Relaxed structures: HfCo6Ge6

In HfCo6Ge6, every Hf atom was replaced by Ti, V or Zr. Each began in the structure of HfCo6Ge6, and the atoms and the lattice relaxed within its symmetry.

ZrCo6Ge6 (P6/mmm), unstable to distortion according to a learned potential, relaxed in r2SCAN:
{"group": "P6/mmm", "cell": {"a": 5.023, "c": 7.68}, "sites": [["Co", "6i", 0, 0.5, 0.2504], ["Ge", "2c", "1/3", "2/3", 0], ["Ge", "2d", "1/3", "2/3", 0.5], ["Ge", "2e", 0, 0, 0.3402], ["Zr", "1a", 0, 0, 0]]}

VCo6Ge6 (P6/mmm), held on the lattice of HfCo6Ge6, spin-polarized, relaxed in r2SCAN:
{"group": "P6/mmm", "cell": {"a": 5.008, "c": 7.68}, "sites": [["Co", "6i", 0, 0.5, 0.2484], ["Ge", "2c", "1/3", "2/3", 0], ["Ge", "2d", "1/3", "2/3", 0.5], ["Ge", "2e", 0, 0, 0.3361], ["V", "1a", 0, 0, 0]]}

VCo6Ge6 (P6/mmm), held on the lattice of HfCo6Ge6, spin-polarized, relaxed in PBEsol:
{"group": "P6/mmm", "cell": {"a": 4.981, "c": 7.684}, "sites": [["Co", "6i", 0, 0.5, 0.2486], ["Ge", "2c", "1/3", "2/3", 0], ["Ge", "2d", "1/3", "2/3", 0.5], ["Ge", "2e", 0, 0, 0.3292], ["V", "1a", 0, 0, 0]]}
